Relaxed structures: LiLa2O3H

The amount of Zr in LiLa2O3H was varied, by putting it in place of one La atom in cells of 63, 35 and 14 atoms. In each cell the atoms and the lattice relaxed.

LiLa2O3H (Immm), relaxed in r2SCAN+rVV10+SOC:
{"group": "Immm", "cell": {"a": 3.557, "b": 3.756, "c": 12.872}, "sites": [["H", "2b", 0, 0.5, 0.5], ["La", "4i", 0, 0, 0.3637], ["Li", "2a", 0, 0, 0], ["O", "2d", 0, 0.5, 0], ["O", "4i", 0, 0, 0.1764]]}

Zr substituting for La in LiLa2O3H (Immm), 5.56% Zr, relaxed in r2SCAN:
{"group": "Imm2", "cell": {"a": 10.645, "b": 11.253, "c": 12.868}, "sites": [["H", "2a", 0, 0, 0.8365], ["H", "4c", 0.1649, 0.5, 0.3355], ["H", "4d", 0, 0.3232, 0.8465], ["H", "8e", 0.1702, 0.1622, 0.3302], ["La", "2b", 0, 0.5, 0.966], ["La", "4c", 0.166, 0, 0.4715], ["La", "4c", 0.1708, 0, 0.1964], ["La", "4d", 0, 0.1664, 0.9709], ["La", "4d", 0, 0.1689, 0.6974], ["La", "8e", 0.165, 0.3338, 0.4715], ["La", "8e", 0.1665, 0.3349, 0.1968], ["Li", "2b", 0, 0.5, 0.322], ["Li", "4c", 0.1672, 0, 0.8332], ["Li", "4d", 0, 0.1656, 0.3294], ["Li", "8e", 0.1614, 0.3342, 0.8282], ["O", "2a", 0, 0, 0.3338], ["O", "2b", 0, 0.5, 0.1609], ["O", "2b", 0, 0.5, 0.5259], ["O", "4c", 0.1426, 0.5, 0.821], ["O", "4c", 0.1668, 0, 0.6565], ["O", "4c", 0.1689, 0, 0.0109], ["O", "4d", 0, 0.166, 0.5105], ["O", "4d", 0, 0.1685, 0.1576], ["O", "4d", 0, 0.3337, 0.3361], ["O", "8e", 0.1461, 0.3485, 0.6596], ["O", "8e", 0.1698, 0.1668, 0.8316], ["O", "8e", 0.1722, 0.3336, 0.0114], ["Zr", "2b", 0, 0.5, 0.691]]}

Zr substituting for La in LiLa2O3H (Immm), 5.56% Zr, relaxed in PBEsol:
{"group": "Imm2", "cell": {"a": 10.542, "b": 11.159, "c": 12.741}, "sites": [["H", "2a", 0, 0, 0.8356], ["H", "4c", 0.1652, 0.5, 0.3352], ["H", "4d", 0, 0.3249, 0.8432], ["H", "8e", 0.1696, 0.1631, 0.3309], ["La", "2b", 0, 0.5, 0.9668], ["La", "4c", 0.1665, 0, 0.4711], ["La", "4c", 0.1704, 0, 0.1963], ["La", "4d", 0, 0.1663, 0.9707], ["La", "4d", 0, 0.1692, 0.6973], ["La", "8e", 0.165, 0.334, 0.4716], ["La", "8e", 0.1665, 0.3346, 0.1967], ["Li", "2b", 0, 0.5, 0.3224], ["Li", "4c", 0.167, 0, 0.833], ["Li", "4d", 0, 0.166, 0.3306], ["Li", "8e", 0.1623, 0.3341, 0.8296], ["O", "2a", 0, 0, 0.3337], ["O", "2b", 0, 0.5, 0.1608], ["O", "2b", 0, 0.5, 0.5255], ["O", "4c", 0.1448, 0.5, 0.8221], ["O", "4c", 0.1672, 0, 0.6568], ["O", "4c", 0.1685, 0, 0.01], ["O", "4d", 0, 0.1662, 0.5097], ["O", "4d", 0, 0.1683, 0.1581], ["O", "4d", 0, 0.334, 0.3359], ["O", "8e", 0.1472, 0.3483, 0.6599], ["O", "8e", 0.1694, 0.1669, 0.8318], ["O", "8e", 0.1712, 0.3336, 0.0102], ["Zr", "2b", 0, 0.5, 0.6925]]}

Zr substituting for La in LiLa2O3H (Immm), 5.56% Zr, relaxed in r2SCAN+rVV10+SOC:
{"group": "Imm2", "cell": {"a": 10.605, "b": 11.21, "c": 12.831}, "sites": [["H", "2a", 0, 0, 0.836], ["H", "4c", 0.1649, 0.5, 0.3356], ["H", "4d", 0, 0.3241, 0.8446], ["H", "8e", 0.17, 0.1625, 0.3306], ["La", "2b", 0, 0.5, 0.9666], ["La", "4c", 0.1665, 0, 0.4709], ["La", "4c", 0.1703, 0, 0.1962], ["La", "4d", 0, 0.1667, 0.9707], ["La", "4d", 0, 0.1686, 0.6974], ["La", "8e", 0.165, 0.3338, 0.4716], ["La", "8e", 0.1667, 0.3346, 0.1968], ["Li", "2b", 0, 0.5, 0.3217], ["Li", "4c", 0.1672, 0, 0.8339], ["Li", "4d", 0, 0.1658, 0.3301], ["Li", "8e", 0.1617, 0.3341, 0.8282], ["O", "2a", 0, 0, 0.3339], ["O", "2b", 0, 0.5, 0.1608], ["O", "2b", 0, 0.5, 0.5262], ["O", "4c", 0.1439, 0.5, 0.8216], ["O", "4c", 0.167, 0, 0.6565], ["O", "4c", 0.1689, 0, 0.0103], ["O", "4d", 0, 0.1661, 0.51], ["O", "4d", 0, 0.1679, 0.1579], ["O", "4d", 0, 0.3338, 0.3359], ["O", "8e", 0.1468, 0.3482, 0.66], ["O", "8e", 0.1696, 0.1668, 0.8317], ["O", "8e", 0.1715, 0.3334, 0.0109], ["Zr", "2b", 0, 0.5, 0.6919]]}

Zr substituting for La in LiLa2O3H (Immm), 5.56% Zr, relaxed in HSE06:
{"group": "Imm2", "cell": {"a": 10.608, "b": 11.212, "c": 12.833}, "sites": [["H", "2a", 0, 0, 0.8369], ["H", "4c", 0.1649, 0.5, 0.336], ["H", "4d", 0, 0.3232, 0.8461], ["H", "8e", 0.1703, 0.1621, 0.33], ["La", "2b", 0, 0.5, 0.9656], ["La", "4c", 0.1657, 0, 0.4719], ["La", "4c", 0.1709, 0, 0.1965], ["La", "4d", 0, 0.167, 0.9709], ["La", "4d", 0, 0.1688, 0.6976], ["La", "8e", 0.1649, 0.3335, 0.4715], ["La", "8e", 0.1662, 0.3356, 0.1969], ["Li", "2b", 0, 0.5, 0.3232], ["Li", "4c", 0.1671, 0, 0.8344], ["Li", "4d", 0, 0.1656, 0.3287], ["Li", "8e", 0.1614, 0.3342, 0.8276], ["O", "2a", 0, 0, 0.334], ["O", "2b", 0, 0.5, 0.1607], ["O", "2b", 0, 0.5, 0.5255], ["O", "4c", 0.1424, 0.5, 0.8207], ["O", "4c", 0.1668, 0, 0.6563], ["O", "4c", 0.169, 0, 0.0111], ["O", "4d", 0, 0.1665, 0.511], ["O", "4d", 0, 0.1681, 0.1575], ["O", "4d", 0, 0.3336, 0.3362], ["O", "8e", 0.1455, 0.3495, 0.6593], ["O", "8e", 0.1698, 0.1669, 0.8315], ["O", "8e", 0.172, 0.3331, 0.0118], ["Zr", "2b", 0, 0.5, 0.6906]]}

Zr substituting for La in LiLa2O3H (Immm), 10% Zr, relaxed in r2SCAN:
35
Lattice="7.0684 -3.7325 0 3.5414 7.4787 0 5.3049 1.8731 6.4128" pbc="T T T"
H 8.806 -0.027 0.007
O 3.514 1.891 0.025
H 5.339 3.776 0.007
O 3.563 5.59 0.025
H 5.294 0.104 0.143
H 8.852 3.645 0.143
La 8.843 5.614 1.736
La 8.857 -1.855 1.782
La 5.294 1.899 1.767
La 8.852 1.85 1.767
La 5.288 5.604 1.782
O 3.459 -0.028 2.275
O 7.095 0.012 2.285
O 7.05 3.737 2.285
O 10.687 3.776 2.275
O 3.538 3.741 2.481
O 9.044 -1.683 4.175
O 9.045 1.738 4.19
O 12.17 1.699 4.175
O 5.1 2.011 4.19
O 8.843 5.614 4.183
Zr 10.607 0.008 4.595
La 7.156 -0.01 4.65
La 10.587 3.677 4.665
La 6.989 3.759 4.65
La 7.1 7.55 4.665
Li 8.843 5.614 6.184
O 9.058 0.008 6.267
O 12.156 0.008 6.267
Li 12.335 -1.856 6.379
H 7.073 1.874 6.354
Li 8.879 1.872 6.379
Li 12.318 1.872 6.366
O 12.378 3.747 6.36
Li 12.437 5.623 6.366

Zr substituting for La in LiLa2O3H (Immm), 10% Zr, relaxed in PBEsol:
35
Lattice="6.9992 -3.7 0 3.5061 7.4124 0 5.2527 1.8562 6.3514" pbc="T T T"
H 8.727 -0.021 0.009
O 3.481 1.871 0.022
H 5.28 3.735 0.009
O 3.526 5.544 0.022
H 5.242 0.081 0.1
H 8.764 3.634 0.1
La 8.756 5.564 1.726
La 8.765 -1.838 1.762
La 8.768 1.837 1.754
La 5.238 1.878 1.754
La 5.241 5.553 1.762
O 3.436 -0.02 2.242
O 7.018 0.011 2.248
O 6.988 3.704 2.248
O 10.57 3.735 2.242
O 3.504 3.707 2.451
O 8.943 -1.673 4.138
O 12.063 1.688 4.138
O 8.756 5.564 4.144
O 8.947 1.723 4.156
O 5.059 1.992 4.156
La 7.078 -0.01 4.604
Zr 10.503 0.007 4.57
La 10.488 3.646 4.619
La 6.928 3.725 4.604
La 7.024 7.481 4.619
Li 8.756 5.564 6.139
O 8.951 0.007 6.217
O 12.054 0.008 6.217
Li 12.221 -1.839 6.323
H 7.003 1.857 6.305
Li 8.784 1.854 6.323
Li 12.207 1.856 6.324
O 12.256 3.714 6.308
Li 12.305 5.571 6.324

Zr substituting for La in LiLa2O3H (Immm), 10% Zr, relaxed in r2SCAN+rVV10+SOC:
35
Lattice="7.0414 -3.7176 0 3.5273 7.4476 0 5.2844 1.865 6.3953" pbc="T T T"
H 8.775 -0.026 0.01
O 3.502 1.883 0.025
H 5.316 3.758 0.01
O 3.548 5.567 0.025
H 5.274 0.093 0.121
H 8.817 3.639 0.121
La 8.809 5.59 1.734
La 8.819 -1.846 1.774
La 8.819 1.846 1.763
La 5.272 1.886 1.763
La 5.272 5.579 1.774
O 3.453 -0.026 2.263
O 7.062 0.011 2.272
O 7.029 3.722 2.272
O 10.638 3.758 2.263
O 3.525 3.725 2.477
O 8.999 -1.683 4.167
O 9.002 1.735 4.183
O 12.133 1.698 4.167
O 5.089 1.998 4.183
O 8.809 5.59 4.175
La 7.12 -0.007 4.637
Zr 10.566 0.008 4.593
La 6.97 3.739 4.637
La 10.551 3.668 4.651
La 7.067 7.512 4.651
Li 8.809 5.59 6.173
O 9.015 0.008 6.254
O 12.118 0.007 6.254
H 7.045 1.866 6.344
O 12.33 3.731 6.349
Li 12.289 -1.849 6.36
Li 8.843 1.864 6.36
Li 12.274 1.864 6.351
Li 12.386 5.599 6.351

Zr substituting for La in LiLa2O3H (Immm), 10% Zr, relaxed in HSE06:
35
Lattice="7.0455 -3.7192 0 3.5294 7.451 0 5.2874 1.8659 6.3965" pbc="T T T"
H 8.777 -0.027 0.012
O 3.502 1.883 0.024
H 5.322 3.761 0.012
O 3.552 5.57 0.024
H 5.276 0.104 0.148
H 8.823 3.63 0.148
La 8.814 5.593 1.728
La 8.833 -1.85 1.777
La 8.821 1.844 1.762
La 5.278 1.89 1.762
La 5.266 5.585 1.777
O 3.447 -0.027 2.276
O 7.071 0.009 2.282
O 7.028 3.725 2.282
O 10.652 3.762 2.276
O 3.527 3.727 2.473
O 9.014 -1.678 4.159
O 9.02 1.73 4.174
O 12.13 1.693 4.159
O 5.079 2.004 4.174
O 8.814 5.593 4.168
La 7.143 -0.013 4.636
Zr 10.572 0.008 4.576
La 6.956 3.747 4.636
La 10.548 3.657 4.656
La 7.08 7.528 4.656
O 9.032 0.007 6.248
O 12.112 0.008 6.248
Li 8.814 5.593 6.165
H 7.049 1.867 6.346
O 12.337 3.733 6.342
Li 12.295 -1.849 6.36
Li 8.85 1.864 6.36
Li 12.278 1.865 6.352
Li 12.396 5.601 6.352

Zr substituting for La in LiLa2O3H (Immm), 25% Zr, relaxed in r2SCAN:
14
Lattice="3.5427 3.777 -0.0224 -3.5474 3.7816 0.0176 -1.8081 -1.8928 6.3715" pbc="T T T"
H 1.686 3.511 0.113
H -1.806 4.023 0.11
La -1.733 1.901 1.768
La -1.671 5.648 1.872
O 0.024 0.067 2.244
O 0.092 3.739 2.541
O -1.545 2.124 4.19
O -1.559 5.42 4.21
La -0.098 -0.003 4.606
Zr -0.31 3.765 4.601
O -2.25 -0.009 5.949
Li -1.853 1.869 6.141
Li 1.693 1.893 6.29
O -1.649 3.76 6.343

Zr substituting for La in LiLa2O3H (Immm), 25% Zr, relaxed in PBEsol:
14
Lattice="3.4991 3.7323 -0.0274 -3.5103 3.743 0.0193 -1.7922 -1.8732 6.3024" pbc="T T T"
H 1.676 3.51 0.116
H -1.784 3.939 0.094
La -1.723 1.878 1.748
La -1.681 5.583 1.834
O 0.023 0.056 2.203
O 0.054 3.7 2.483
O -1.549 2.091 4.142
O -1.567 5.372 4.151
Zr -0.291 3.73 4.545
La -0.089 -0.007 4.553
O -2.192 -0.01 5.926
Li -1.83 1.847 6.095
Li 1.669 1.868 6.235
O -1.654 3.719 6.272

Zr substituting for La in LiLa2O3H (Immm), 25% Zr, relaxed in r2SCAN+rVV10+SOC:
14
Lattice="3.5215 3.7531 -0.0254 -3.5279 3.7592 0.0205 -1.8026 -1.8809 6.35" pbc="T T T"
H 1.682 3.51 0.111
H -1.793 3.978 0.1
La -1.73 1.888 1.764
La -1.681 5.613 1.855
O 0.024 0.059 2.225
O 0.073 3.718 2.52
O -1.555 2.104 4.177
O -1.569 5.396 4.19
La -0.093 -0.003 4.588
Zr -0.295 3.745 4.586
O -2.218 -0.008 5.962
Li -1.843 1.859 6.128
Li 1.68 1.881 6.273
O -1.65 3.738 6.32
